Computed properties of La2PtCuZn4 (Amm2)

La2PtCuZn4 was built from La2PdCuZn4 (Amm2) by replacing Pd by Pt.

Method
Structure relaxed by r2SCAN in our DFT code. Relaxed separately: the hybrid HSE06 (our DFT code) and PBEsol (our DFT code).

Computing times, on virtual CPUs of a shared Intel Xeon server
Method | k-points | One run
r2SCAN (our DFT code) | 5×9×9 | 3 min on 2 CPUs
PBEsol (our DFT code) | 5×9×9 | 2.2 min on 1 CPU
r2SCAN+SOC (our DFT code) | 5×9×9 | 2.1 min on 4 CPUs
HSE06 (our DFT code) | 4×7×7 | 4.8 min on 4 CPUs
One run is the wall time to compute the 8-atom cell from scratch, at fixed geometry with those k-points, plus any analysis of its bands, orbitals and charges, which differs between methods.

The resistivity is only the part that phonons cause in a perfect, ordered crystal, by the Boltzmann equation with harmonic phonons and no thermal expansion. In tests, half of 74 compounds measured 1.1 to 2 times r2SCAN's value, or 1.2 to 2.1 times PBEsol's, in part from their defects. A quarter measured more, carbides often several times as much, and a few about a third less than was computed. Spin-orbit coupling is left out, and can matter with Pt: in tests with Ta, W, Re, Ir and Pt, leaving it out put the resistivity 4 to 36% low. The mean over directions is the inverse of the mean conductivity, and is near a polycrystal's value. HSE06 tends to make a metal's bands too wide and its moments too large, so a GGA is often nearer to measurement.

Structure
{"space_group": "Amm2 (No. 38)", "abc_angstrom": [7.246, 4.334, 9.939], "angles": [90, 90, 90], "sites": [["Cu", "2b", 0.5, 0, 0.8523], ["Zn", "4c", 0.1969, 0, 0.7161], ["Zn", "4c", 0.3155, 0, 0.4245], ["Pt", "2a", 0, 0, 0.2825], ["La", "2a", 0, 0, 0.9985], ["La", "2b", 0.5, 0, 0.14]]}

Properties
Property | r2SCAN | HSE06 | PBEsol
Formation energy (eV/atom) | −0.542 | −0.565 | −0.490
Volume per atom (Å³) | 19.51 | 19.95 | 18.85
Resistivity from phonons at 300 K (mean over directions), in μΩ cm | 50.1 | n/a | 43.6
Bulk modulus (GPa) | n/a | n/a | 85

It has no band gap in r2SCAN. It has none in HSE06 either. VdW-DF2 in the program VASP disagrees on the volume per atom, giving 22.10 Å³.

Stability
At 0 K, r2SCAN finds no imaginary vibration in a supercell of 144 atoms.